Computed properties of IrAl2BiO8 (Cmmm)

This crystal was derived from IrIn2BiO8 (Cmmm) by replacing In by Al.

We optimised the atoms and lattice with plane-wave r2SCAN in VASP, keeping the symmetry. We then ran PBEsol+SOC (VASP) on the result. For comparison we relaxed it with PBEsol (VASP) and the machine-learned potential SevenNet-l3i5.

Computing times, on virtual CPUs of a shared Intel Xeon server
Method | k-points | One run
r2SCAN (VASP) | 6×6×5 | 4.4 min on 4 CPUs
PBEsol (VASP) | 6×6×5 | 4.5 min on 2 CPUs
PBEsol+SOC (VASP) | 6×6×5 | 5.9 min on 6 CPUs
TM (VASP) | 6×6×5 | 8.8 min on 2 CPUs
rSCAN (VASP) | 6×6×5 | 8.8 min on 2 CPUs
HSE06 (VASP) | 4×4×3 | 13 min on 16 CPUs
SevenNet-l3i5 | n/a | 1.4 s on 1 CPU
One run is the wall time to compute the 12-atom cell from scratch, at fixed geometry with those k-points, plus any analysis of its bands, orbitals and charges, which differs between methods.

r2SCAN tends to overstate a metal's moments. r2SCAN often misses the gap of magnetic compounds like this one. The density of states is a broadened average over interpolated bands, and can be 20% or more from the value at the Fermi level itself. The spins were started parallel, and another order may lie lower.

data_IrAl2BiO8
_symmetry_space_group_name_H-M 'Cmmm'
_symmetry_Int_Tables_number 65
_cell_length_a 6.382
_cell_length_b 6.43
_cell_length_c 6.182
_cell_angle_alpha 90
_cell_angle_beta 90
_cell_angle_gamma 90
loop_
_atom_site_label
_atom_site_fract_x
_atom_site_fract_y
_atom_site_fract_z
O1 0.3237 0 0
O2 0.3055 0 0.5
O3 0 0.2068 0.2667
Al1 0 0.5 0.2549
Ir1 0 0 0.5
Bi1 0 0 0

Property | Method and value
Formation energy (eV/atom) | r2SCAN gives −1.880, SevenNet-l3i5 gives −1.637
Spin moment per atom (μB) | r2SCAN gives 0.16, PBEsol gives 0.08, PBEsol+SOC gives 0.01
Volume per atom (Å³) | r2SCAN gives 10.57, SevenNet-l3i5 gives 10.93
Bulk modulus (GPa) | SevenNet-l3i5 gives 180
Density of states within 0.4 eV of E_F (states/eV per atom) | r2SCAN gives 0.13, PBEsol gives 0.31

It has no band gap in r2SCAN, and the states at the Fermi level are mainly Ir d and O p.

At 0 K, SevenNet-l3i5 finds no imaginary vibration in a supercell of 48 atoms.